Relaxed structures: PdNiSi

In PdNiSi, one Si atom in 9 (next to 4 Ni and 5 Pd) was replaced by Cu, Ge or As. All runs used one cell of 27 atoms, in which the atoms and the lattice relaxed.

PdNiSi (Cm), relaxed in PBEsol:
{"group": "Cm", "cell": {"a": 6.304, "b": 11.212, "c": 3.188, "beta": 90.01}, "sites": [["Ni", "2a", 0.2607, 0, 0.0001], ["Ni", "4b", 0.2116, 0.1814, 0.5], ["Pd", "2a", 0.0972, 0.5, 0.5002], ["Pd", "4b", 0.3651, 0.3599, 0.9999], ["Si", "2a", 0.013, 0, 0.5], ["Si", "4b", 0.4879, 0.1639, 0]]}

Cu substituting for Si (next to 4 Ni and 5 Pd) in PdNiSi (Cm), 1 in 9, relaxed in PBEsol:
27
Lattice="2.936 0 -6.5516 -2.9238 5.8161 -3.2692 2.9238 5.8161 3.2692" pbc="T T T"
Pd 1.525 5.816 -7.411
Si 0.078 3.872 -6.589
Si 0.078 7.76 -6.589
Si 2.832 3.889 -6.452
Si 2.832 7.743 -6.452
Pd 2.944 1.603 -5.803
Pd 2.944 10.029 -5.803
Ni 0.195 5.816 -5.223
Ni 2.769 5.816 -5.11
Ni 1.51 3.628 -4.551
Ni 4.225 3.738 -4.614
Ni 4.225 7.894 -4.614
Ni 1.51 8.004 -4.551
Si -1.161 5.816 -3.414
Si 4.167 5.816 -3.369
Cu 1.383 5.816 -3.22
Pd 0.01 3.947 -2.271
Pd 2.929 4.078 -2.267
Pd 2.929 7.554 -2.267
Pd 0.01 7.685 -2.271
Ni 1.618 1.975 -1.426
Ni 1.618 9.657 -1.426
Pd 4.402 5.816 -0.678
Pd 1.434 5.816 -0.588
Si 2.913 3.999 0.138
Si 2.913 7.633 0.138
Ni 2.917 5.816 1.66

Ge substituting for Si (next to 4 Ni and 5 Pd) in PdNiSi (Cm), 1 in 9, relaxed in PBEsol:
27
Lattice="3.1482 0 -6.3727 -3.1348 5.6717 -3.1794 3.1348 5.6717 3.1794" pbc="T T T"
Pd 1.639 5.672 -6.966
Si 0.002 3.855 -6.295
Si 0.002 7.488 -6.295
Pd 3.146 1.557 -5.483
Pd 3.146 9.786 -5.483
Ni 3.329 5.672 -4.953
Ni -0.023 5.672 -4.874
Ni 1.688 3.668 -4.651
Ni 1.688 7.675 -4.651
Ni 4.69 3.526 -4.41
Ni 4.69 7.818 -4.41
Si -1.586 5.672 -3.287
Ge 1.674 5.672 -3.344
Si 4.636 5.672 -3.16
Pd -0.012 4.056 -2.373
Pd -0.012 7.287 -2.373
Pd 3.155 3.963 -2.246
Pd 3.155 7.38 -2.246
Ni 1.494 2.018 -1.361
Ni 1.494 9.326 -1.361
Pd 1.589 5.672 -0.734
Pd 4.633 5.672 -0.587
Si 0.118 3.767 0.026
Si 0.118 7.577 0.026
Si 3.016 3.832 0.129
Si 3.016 7.511 0.129
Ni 2.996 5.672 1.554

As substituting for Si (next to 4 Ni and 5 Pd) in PdNiSi (Cm), 1 in 9, relaxed in PBEsol:
27
Lattice="3.1722 0 -6.3489 -3.167 5.6556 -3.1717 3.167 5.6556 3.1717" pbc="T T T"
Pd 1.611 5.656 -6.929
Si -0.031 3.837 -6.255
Si -0.031 7.475 -6.255
Pd 3.172 1.594 -5.445
Pd 3.172 9.717 -5.445
Ni 3.322 5.656 -4.9
Ni -0.068 5.656 -4.833
Ni 1.647 3.66 -4.609
Ni 1.647 7.651 -4.609
Ni 4.775 3.56 -4.441
Ni 4.775 7.751 -4.441
As 1.647 5.656 -3.348
Si -1.642 5.656 -3.243
Si 4.757 5.656 -3.186
Pd 3.201 3.985 -2.276
Pd -0.031 4.053 -2.345
Pd -0.031 7.258 -2.345
Pd 3.201 7.326 -2.276
Ni 1.511 2.04 -1.332
Ni 1.511 9.271 -1.332
Pd 1.603 5.656 -0.704
Pd 4.71 5.656 -0.612
Si 0.096 3.779 0.04
Si 0.096 7.532 0.04
Si 3.1 3.81 0.1
Si 3.1 7.501 0.1
Ni 3.092 5.656 1.514
